Trigonal In2BAl2As5 from first principles

In2BAl2As5 was modelled from In2GaAl2P5 (R3m; itself made from InP by substitution) by replacing P by As, then replacing Ga by B.

How was it computed?
PBEsol: plane-wave DFT, gave the structure
PET-MAD-S 1.6: machine-learned potential, relaxed for itself
r2SCAN: meta-GGA DFT, relaxed for itself

Computing times, on virtual CPUs of a shared Intel Xeon (Granite Rapids) server
Method | k-points | One run
PBEsol | 8×8×8 | 4.1 min on 1 CPU
r2SCAN | 8×8×8 | 2.2 min on 2 CPUs
PET-MAD-S 1.6 | n/a | under 1 s on 1 CPU
One run is the wall time to compute the 10-atom cell from scratch, at fixed geometry with those k-points, plus any analysis of its bands, orbitals and charges, which differs between methods.

The density of states is a broadened average over interpolated bands, and can be 20% or more from the value at the Fermi level itself. The orbitals' densities at the program's own Fermi level add up to more than the PBEsol density of states. Two such values in three are over 10% too low, and some by half.

Where are the atoms?
data_In2BAl2As5
_symmetry_space_group_name_H-M 'R3m'
_symmetry_Int_Tables_number 160
_cell_length_a 4.007
_cell_length_b 4.007
_cell_length_c 49.724
_cell_angle_alpha 90
_cell_angle_beta 90
_cell_angle_gamma 120
loop_
_atom_site_label
_atom_site_fract_x
_atom_site_fract_y
_atom_site_fract_z
Al1 0 0 0.4002
Al2 0 0 0.7995
As1 0 0 0.0503
As2 0 0 0.4495
As3 0 0 0.8483
As4 0 0 0.2563
As5 0 0 0.6429
B1 0 0 0.6017
In1 0 0 0.9979
In2 0 0 0.2035

What does the calculation predict?
Property | Method and value
Formation energy (eV/atom) | PBEsol gives −0.067, PET-MAD-S 1.6 gives −0.225, r2SCAN gives −0.230
Volume per atom (Å³) | PBEsol gives 23.04, PET-MAD-S 1.6 gives 23.16, r2SCAN gives 23.28
Bulk modulus (GPa) | PET-MAD-S 1.6 gives 67
Density of states at E_F (states/eV per atom) | PBEsol gives 0.04, r2SCAN gives 0.02

It has no band gap in PBEsol, and the states at the Fermi level are mainly As p. The tight-binding model GFN1-xTB has no result, as it failed a test of convergence.

What is known of its stability?
At 0 K, PET-MAD-S 1.6 finds no imaginary vibration in a supercell of 40 atoms.